Relaxed structures: MgLaAgIn

Films of MgLaAgIn with (110) faces were cut to different thicknesses. Each has the bulk's composition, and bare surfaces. The in-plane lattice was held at the bulk's, and all atoms relaxed.

MgLaAgIn (F-43m), relaxed in r2SCAN+SOC:
{"group": "F-43m", "cell": {"a": 7.362}, "sites": [["Ag", "4c", 0.25, 0.25, 0.25], ["In", "4d", 0.25, 0.25, 0.75], ["La", "4a", 0, 0, 0], ["Mg", "4b", 0, 0, 0.5]]}

The (110) surface of MgLaAgIn (F-43m), 5.1 Å film, relaxed in r2SCAN:
8
Lattice="7.3636 0 0 0 5.2069 0 0 0 15.5721" pbc="T T F"
In 1.545 0 6.282
La 3.621 2.603 6.27
Ag 5.85 0 6.706
Mg 0.029 2.603 6.946
Mg 3.711 0 8.627
Ag 2.168 2.603 8.866
La 7.303 0 9.303
In 5.227 2.603 9.291

The (110) surface of MgLaAgIn (F-43m), 5.1 Å film, relaxed in PBEsol:
8
Lattice="7.2724 0 0 0 5.1424 0 0 0 15.5721" pbc="T T F"
In 1.541 0 6.295
La 3.602 2.571 6.303
Ag 5.756 0 6.73
Mg 0.009 2.571 6.927
Mg 3.646 0 8.645
Ag 2.12 2.571 8.842
La 7.238 0 9.269
In 5.178 2.571 9.277

The (110) surface of MgLaAgIn (F-43m), 5.1 Å film, relaxed in r2SCAN+SOC:
8
Lattice="7.3615 0 0 0 5.2053 0 0 0 15.5721" pbc="T T F"
In 1.543 0 6.283
La 3.621 2.603 6.27
Ag 5.849 0 6.707
Mg 0.029 2.603 6.946
Mg 3.709 0 8.626
Ag 2.168 2.603 8.865
La 7.302 0 9.302
In 5.224 2.603 9.289

The (110) surface of MgLaAgIn (F-43m), 7.7 Å film, relaxed in r2SCAN:
12
Lattice="7.3636 0 0 0 5.2069 0 0 0 18.1443" pbc="T T F"
In 1.649 0 6.114
La 3.596 2.603 6.385
Ag 5.579 0 6.799
Mg 0.096 2.603 6.75
La 0.167 0 9.072
Mg 3.628 0 9.072
Ag 2.076 2.603 9.072
In 5.425 2.603 9.072
Ag 5.579 0 11.346
Mg 0.096 2.603 11.394
La 3.596 2.603 11.76
In 1.649 0 12.03

The (110) surface of MgLaAgIn (F-43m), 7.7 Å film, relaxed in PBEsol:
12
Lattice="7.2724 0 0 0 5.1424 0 0 0 18.1443" pbc="T T F"
In 1.651 0 6.172
La 3.573 2.571 6.419
Ag 5.491 0 6.828
Mg 0.084 2.571 6.766
La 0.16 0 9.072
Mg 3.567 0 9.072
Ag 2.045 2.571 9.072
In 5.356 2.571 9.072
Ag 5.491 0 11.316
Mg 0.084 2.571 11.379
La 3.573 2.571 11.725
In 1.651 0 11.972

The (110) surface of MgLaAgIn (F-43m), 7.7 Å film, relaxed in r2SCAN+SOC:
12
Lattice="7.3615 0 0 0 5.2053 0 0 0 18.1443" pbc="T T F"
In 1.646 0 6.114
La 3.595 2.603 6.385
Ag 5.579 0 6.799
Mg 0.095 2.603 6.751
La 0.168 0 9.072
Mg 3.628 0 9.072
Ag 2.077 2.603 9.072
In 5.422 2.603 9.072
Ag 5.579 0 11.345
Mg 0.095 2.603 11.393
La 3.595 2.603 11.759
In 1.646 0 12.031

The (110) surface of MgLaAgIn (F-43m), 10.3 Å film, relaxed in r2SCAN:
16
Lattice="7.3636 0 0 0 5.2069 0 0 0 20.7164" pbc="T T F"
In 1.638 0 6.141
La 3.617 2.603 6.375
Ag 5.625 0 6.693
Mg 0.104 2.603 6.653
Mg 3.633 0 9.014
Ag 1.936 2.603 9.01
In 5.491 2.603 8.961
La 0.048 0 9.109
La 3.73 2.603 11.608
Ag 5.618 0 11.707
Mg 7.314 2.603 11.703
In 1.809 0 11.755
Ag 1.944 2.603 14.023
Mg 3.786 0 14.064
La 7.299 0 14.341
In 5.319 2.603 14.575

The (110) surface of MgLaAgIn (F-43m), 10.3 Å film, relaxed in PBEsol:
16
Lattice="7.2724 0 0 0 5.1424 0 0 0 20.7164" pbc="T T F"
In 1.651 0 6.227
La 3.6 2.571 6.421
Ag 5.517 0 6.747
Mg 0.082 2.571 6.682
Mg 3.581 0 9.04
Ag 1.92 2.571 9.02
In 5.42 2.571 8.99
La 0.046 0 9.114
La 3.682 2.571 11.602
In 1.783 0 11.726
Ag 5.556 0 11.697
Mg 7.217 2.571 11.677
Mg 3.718 0 14.035
Ag 1.881 2.571 13.97
La 7.236 0 14.295
In 5.287 2.571 14.49

The (110) surface of MgLaAgIn (F-43m), 10.3 Å film, relaxed in r2SCAN+SOC:
16
Lattice="7.3615 0 0 0 5.2053 0 0 0 20.7164" pbc="T T F"
In 1.636 0 6.145
La 3.616 2.603 6.372
Ag 5.624 0 6.695
Mg 0.102 2.603 6.653
Mg 3.632 0 9.014
Ag 1.938 2.603 9.006
In 5.488 2.603 8.96
La 0.049 0 9.111
La 3.729 2.603 11.606
Ag 5.619 0 11.711
Mg 7.313 2.603 11.703
In 1.808 0 11.757
Ag 1.943 2.603 14.021
Mg 3.783 0 14.063
La 7.297 0 14.344
In 5.316 2.603 14.572

The (110) surface of MgLaAgIn (F-43m), 12.9 Å film, relaxed in r2SCAN:
20
Lattice="7.3636 0 0 0 5.2069 0 0 0 23.2886" pbc="T T F"
In 1.602 0 6.114
La 3.6 2.603 6.311
Ag 5.63 0 6.715
Mg 0.094 2.603 6.669
Mg 3.631 0 8.945
In 5.454 2.603 8.95
Ag 1.986 2.603 8.964
La 0.05 0 9.122
In 1.94 0 11.644
Ag 5.48 0 11.644
Mg 0.004 2.603 11.644
La 3.711 2.603 11.644
La 0.05 0 14.167
Mg 3.631 0 14.344
Ag 1.986 2.603 14.325
In 5.454 2.603 14.339
Ag 5.63 0 16.574
Mg 0.094 2.603 16.62
La 3.6 2.603 16.978
In 1.602 0 17.174

The (110) surface of MgLaAgIn (F-43m), 12.9 Å film, relaxed in PBEsol:
20
Lattice="7.2724 0 0 0 5.1424 0 0 0 23.2886" pbc="T T F"
In 1.612 0 6.203
La 3.582 2.571 6.379
Mg 0.08 2.571 6.711
Ag 5.529 0 6.782
Mg 3.581 0 8.985
Ag 1.958 2.571 8.996
In 5.389 2.571 8.996
La 0.05 0 9.145
In 1.907 0 11.644
Ag 5.415 0 11.644
Mg -0.001 2.571 11.644
La 3.658 2.571 11.644
La 0.05 0 14.144
Mg 3.581 0 14.303
Ag 1.958 2.571 14.292
In 5.389 2.571 14.293
Ag 5.529 0 16.507
Mg 0.08 2.571 16.577
La 3.582 2.571 16.909
In 1.612 0 17.085

The (110) surface of MgLaAgIn (F-43m), 12.9 Å film, relaxed in r2SCAN+SOC:
20
Lattice="7.3615 0 0 0 5.2053 0 0 0 23.2886" pbc="T T F"
In 1.6 0 6.116
La 3.599 2.603 6.311
Ag 5.628 0 6.716
Mg 0.094 2.603 6.67
Mg 3.63 0 8.945
In 5.452 2.603 8.95
Ag 1.986 2.603 8.964
La 0.05 0 9.122
In 1.939 0 11.644
Ag 5.479 0 11.644
Mg 0.004 2.603 11.644
La 3.71 2.603 11.644
La 0.05 0 14.166
Mg 3.63 0 14.343
Ag 1.986 2.603 14.325
In 5.452 2.603 14.339
Ag 5.628 0 16.573
Mg 0.094 2.603 16.619
La 3.599 2.603 16.977
In 1.6 0 17.173
